Relaxed structures: CsCu2Cl3

In CsCu2Cl3, every Cu atom was replaced by Li, Ag or Au. Each began in the structure of CsCu2Cl3, and the atoms and the lattice relaxed within its symmetry.

CsCu2Cl3 (Cmcm), unstable to distortion according to a learned potential, relaxed in PBEsol (Quantum ESPRESSO):
{"group": "Cmcm", "cell": {"a": 9.659, "b": 11.987, "c": 5.152}, "sites": [["Cl", "4c", 0, 0.1031, 0.75], ["Cl", "8g", 0.2169, 0.3748, 0.75], ["Cs", "4c", 0, 0.3053, 0.25], ["Cu", "8e", 0.1722, 0, 0]]}

CsCu2Cl3 (Cmcm), unstable to distortion according to a learned potential, relaxed in PBE (GPAW):
{"group": "Cmcm", "cell": {"a": 9.93, "b": 13.016, "c": 5.266}, "sites": [["Cl", "4c", 0, 0.0957, 0.25], ["Cl", "8g", 0.2185, 0.3798, 0.25], ["Cs", "4c", 0, 0.2943, 0.75], ["Cu", "8e", 0.1774, 0, 0]]}

CsCu2Cl3 (Cmcm), unstable to distortion according to a learned potential, relaxed in rev-vdW-DF2 (CP2K):
{"group": "Cmcm", "cell": {"a": 9.952, "b": 11.828, "c": 5.266}, "sites": [["Cl", "4c", 0, 0.1062, 0.75], ["Cl", "8g", 0.2179, 0.3709, 0.75], ["Cs", "4c", 0, 0.3127, 0.25], ["Cu", "8e", 0.1723, 0, 0]]}

CsLi2Cl3 (Cmcm), relaxed in PBEsol (Quantum ESPRESSO):
{"group": "Cmcm", "cell": {"a": 9.474, "b": 11.473, "c": 5.734}, "sites": [["Cl", "4c", 0, 0.1002, 0.25], ["Cl", "8g", 0.2127, 0.3886, 0.25], ["Cs", "4c", 0, 0.3221, 0.75], ["Li", "8e", 0.159, 0, 0]]}

CsLi2Cl3 (Cmcm), relaxed in rev-vdW-DF2 (CP2K):
{"group": "Cmcm", "cell": {"a": 9.604, "b": 11.31, "c": 5.825}, "sites": [["Cl", "4c", 0, 0.1022, 0.25], ["Cl", "8g", 0.213, 0.3873, 0.25], ["Cs", "4c", 0, 0.3247, 0.75], ["Li", "8e", 0.1594, 0, 0]]}

CsAg2Cl3 (Cmcm), relaxed in PBEsol (Quantum ESPRESSO):
{"group": "Cmcm", "cell": {"a": 9.79, "b": 12.911, "c": 5.618}, "sites": [["Ag", "8e", 0.191, 0, 0], ["Cl", "4c", 0, 0.1043, 0.25], ["Cl", "8g", 0.2015, 0.3627, 0.25], ["Cs", "4c", 0, 0.2838, 0.75]]}

CsAg2Cl3 (Cmcm), relaxed in rev-vdW-DF2 (CP2K):
{"group": "Cmcm", "cell": {"a": 9.921, "b": 12.612, "c": 5.768}, "sites": [["Ag", "8e", 0.1895, 0, 0], ["Cl", "4c", 0, 0.1093, 0.75], ["Cl", "8g", 0.1994, 0.3588, 0.75], ["Cs", "4c", 0, 0.2936, 0.25]]}

CsAu2Cl3 (Cmcm), unstable to distortion according to a learned potential, relaxed in r2SCAN (VASP):
{"group": "Cmcm", "cell": {"a": 9.642, "b": 13.429, "c": 5.642}, "sites": [["Au", "8e", 0.2443, 0, 0], ["Cl", "4c", 0, 0.1115, 0.25], ["Cl", "8g", 0.2118, 0.3604, 0.25], ["Cs", "4c", 0, 0.2816, 0.75]]}

CsAu2Cl3 (Cmcm), unstable to distortion according to a learned potential, relaxed in PBEsol (Quantum ESPRESSO):
{"group": "Cmcm", "cell": {"a": 9.863, "b": 12.747, "c": 5.532}, "sites": [["Au", "8e", 0.2289, 0, 0], ["Cl", "4c", 0, 0.1056, 0.75], ["Cl", "8g", 0.2157, 0.3528, 0.75], ["Cs", "4c", 0, 0.2869, 0.25]]}

CsAu2Cl3 (Cmcm), unstable to distortion according to a learned potential, relaxed in PBE (GPAW):
{"group": "Cmcm", "cell": {"a": 10.136, "b": 13.757, "c": 5.688}, "sites": [["Au", "8e", 0.233, 0, 0], ["Cl", "4c", 0, 0.1069, 0.25], ["Cl", "8g", 0.2155, 0.3613, 0.25], ["Cs", "4c", 0, 0.2714, 0.75]]}

CsAu2Cl3 (Cmcm), unstable to distortion according to a learned potential, relaxed in rev-vdW-DF2 (CP2K) (doubtful: it relaxed to a cell whose proportions differ from the given one's by over 8%):
{"group": "Cmcm", "cell": {"a": 9.959, "b": 12.668, "c": 5.613}, "sites": [["Au", "8e", 0.2297, 0, 0], ["Cl", "4c", 0, 0.1057, 0.25], ["Cl", "8g", 0.2102, 0.3487, 0.25], ["Cs", "4c", 0, 0.2889, 0.75]]}
